Relaxed structures: CaCu2Al

Films of CaCu2Al with (10-10) faces were cut to different thicknesses. Each has the bulk's composition, and bare surfaces. Indices refer to the conventional cell of the ordered crystal (P63/mmc). The in-plane lattice was held at the bulk's, and all atoms relaxed.

CaCu2Al (P63/mmc), relaxed in r2SCAN:
{"group": "P6_3/mmc", "cell": {"a": 4.221, "c": 9.952}, "sites": [["Al", "2a", 0, 0, 0], ["Ca", "2c", "1/3", "2/3", 0.25], ["Cu", "4f", "1/3", "2/3", 0.5374]]}

CaCu2Al (P63/mmc), relaxed in PBEsol:
{"group": "P6_3/mmc", "cell": {"a": 4.204, "c": 9.796}, "sites": [["Al", "2a", 0, 0, 0], ["Ca", "2c", "1/3", "2/3", 0.25], ["Cu", "4f", "1/3", "2/3", 0.5397]]}

CaCu2Al (P63/mmc), relaxed in r2SCAN+D3(BJ)-ATM:
{"group": "P6_3/mmc", "cell": {"a": 4.205, "c": 9.842}, "sites": [["Al", "2a", 0, 0, 0], ["Ca", "2c", "1/3", "2/3", 0.25], ["Cu", "4f", "1/3", "2/3", 0.539]]}

The (10-10) surface of CaCu2Al (P63/mmc), 3.6 Å film, relaxed in r2SCAN:
8
Lattice="4.2211 0 0 0 9.9508 0 0 0 15.4273" pbc="T T F"
Ca 0 2.488 6.206
Cu 0 6.001 6.924
Cu 0 8.926 6.924
Al 2.111 0 7.714
Al 2.111 4.975 7.714
Cu 0 1.025 8.503
Cu 0 3.95 8.503
Ca 0 7.463 9.221

The (10-10) surface of CaCu2Al (P63/mmc), 3.6 Å film, relaxed in PBEsol:
8
Lattice="4.2042 0 0 0 9.7963 0 0 0 15.4273" pbc="T T F"
Ca 0 2.449 6.131
Cu 0 5.993 6.978
Cu 0 8.702 6.978
Al 2.102 0 7.714
Al 2.102 4.898 7.714
Cu 0 1.095 8.449
Cu 0 3.803 8.449
Ca 0 7.347 9.297

The (10-10) surface of CaCu2Al (P63/mmc), 3.6 Å film, relaxed in r2SCAN+D3(BJ)-ATM:
8
Lattice="4.2049 0 0 0 9.8424 0 0 0 15.4273" pbc="T T F"
Ca 0 2.461 6.152
Cu 0 5.99 6.95
Cu 0 8.773 6.95
Al 2.102 0 7.714
Al 2.102 4.921 7.714
Cu 0 1.069 8.478
Cu 0 3.852 8.478
Ca 0 7.382 9.275

The (10-10) surface of CaCu2Al (P63/mmc), 7.3 Å film, relaxed in r2SCAN:
16
Lattice="4.2211 0 0 0 9.9508 0 0 0 19.0682" pbc="T T F"
Ca 0 2.488 6.717
Cu 0 6.211 6.871
Cu 0 8.715 6.871
Al 2.111 5.142 7.694
Al 2.111 9.784 7.694
Cu 0 0.328 8.857
Cu 0 4.648 8.857
Ca 0 7.463 9.4
Ca 2.111 2.488 9.668
Cu 2.111 5.303 10.211
Cu 2.111 9.623 10.211
Al 0 0.167 11.374
Al 0 4.808 11.374
Cu 2.111 1.236 12.197
Cu 2.111 3.739 12.197
Ca 2.111 7.463 12.351

The (10-10) surface of CaCu2Al (P63/mmc), 7.3 Å film, relaxed in PBEsol:
16
Lattice="4.2042 0 0 0 9.7963 0 0 0 19.0682" pbc="T T F"
Ca 0 2.449 6.742
Cu 0 6.113 6.873
Cu 0 8.581 6.873
Al 2.102 5.083 7.692
Al 2.102 9.612 7.692
Cu 0 0.344 8.862
Cu 0 4.554 8.862
Ca 0 7.347 9.401
Ca 2.102 2.449 9.668
Cu 2.102 5.242 10.207
Cu 2.102 9.453 10.207
Al 0 0.184 11.376
Al 0 4.714 11.376
Cu 2.102 1.215 12.195
Cu 2.102 3.683 12.195
Ca 2.102 7.347 12.326

The (10-10) surface of CaCu2Al (P63/mmc), 7.3 Å film, relaxed in r2SCAN+D3(BJ)-ATM:
16
Lattice="4.2049 0 0 0 9.8424 0 0 0 19.0682" pbc="T T F"
Ca 0 2.461 6.708
Cu 0 6.139 6.864
Cu 0 8.625 6.864
Al 2.102 5.082 7.687
Al 2.102 9.682 7.687
Cu 0 0.334 8.862
Cu 0 4.587 8.862
Ca 0 7.382 9.401
Ca 2.102 2.461 9.668
Cu 2.102 5.256 10.206
Cu 2.102 9.508 10.206
Al 0 0.161 11.381
Al 0 4.76 11.381
Cu 2.102 1.218 12.204
Cu 2.102 3.703 12.204
Ca 2.102 7.382 12.36

The (10-10) surface of CaCu2Al (P63/mmc), 10.9 Å film, relaxed in r2SCAN:
24
Lattice="4.2211 0 0 0 9.9508 0 0 0 22.7091" pbc="T T F"
Ca 0 2.488 6.787
Cu 0 6.158 6.83
Cu 0 8.769 6.83
Al 2.111 5.069 7.654
Al 2.111 9.857 7.654
Cu 0 0.339 8.857
Cu 0 4.637 8.857
Ca 0 7.463 9.323
Ca 2.111 2.488 9.993
Cu 2.111 5.34 10.149
Cu 2.111 9.586 10.149
Al 0 0 11.355
Al 0 4.975 11.355
Cu 2.111 0.364 12.56
Cu 2.111 4.611 12.56
Ca 2.111 7.463 12.716
Ca 0 2.488 13.386
Cu 0 5.314 13.852
Cu 0 9.612 13.852
Al 2.111 0.094 15.055
Al 2.111 4.881 15.055
Cu 0 1.182 15.879
Cu 0 3.793 15.879
Ca 0 7.463 15.922

The (10-10) surface of CaCu2Al (P63/mmc), 10.9 Å film, relaxed in PBEsol:
24
Lattice="4.2042 0 0 0 9.7963 0 0 0 22.7091" pbc="T T F"
Ca 0 2.449 6.815
Cu 0 6.071 6.845
Cu 0 8.623 6.845
Al 2.102 5.011 7.663
Al 2.102 9.684 7.663
Cu 0 0.356 8.871
Cu 0 4.542 8.871
Ca 0 7.347 9.334
Ca 2.102 2.449 10.01
Cu 2.102 5.278 10.152
Cu 2.102 9.416 10.152
Al 0 0 11.355
Al 0 4.898 11.355
Cu 2.102 0.38 12.557
Cu 2.102 4.518 12.557
Ca 2.102 7.347 12.699
Ca 0 2.449 13.375
Cu 0 5.254 13.838
Cu 0 9.44 13.838
Al 2.102 0.113 15.046
Al 2.102 4.786 15.046
Cu 0 1.173 15.864
Cu 0 3.725 15.864
Ca 0 7.347 15.894

The (10-10) surface of CaCu2Al (P63/mmc), 10.9 Å film, relaxed in r2SCAN+D3(BJ)-ATM:
24
Lattice="4.2049 0 0 0 9.8424 0 0 0 22.7091" pbc="T T F"
Ca 0 2.461 6.788
Cu 0 6.091 6.833
Cu 0 8.673 6.833
Al 2.102 5.018 7.663
Al 2.102 9.746 7.663
Cu 0 0.348 8.868
Cu 0 4.573 8.868
Ca 0 7.382 9.327
Ca 2.102 2.461 10.006
Cu 2.102 5.296 10.153
Cu 2.102 9.468 10.153
Al 0 0 11.355
Al 0 4.921 11.355
Cu 2.102 0.375 12.556
Cu 2.102 4.547 12.556
Ca 2.102 7.382 12.704
Ca 0 2.461 13.382
Cu 0 5.269 13.841
Cu 0 9.494 13.841
Al 2.102 0.097 15.047
Al 2.102 4.825 15.047
Cu 0 1.17 15.876
Cu 0 3.751 15.876
Ca 0 7.382 15.921
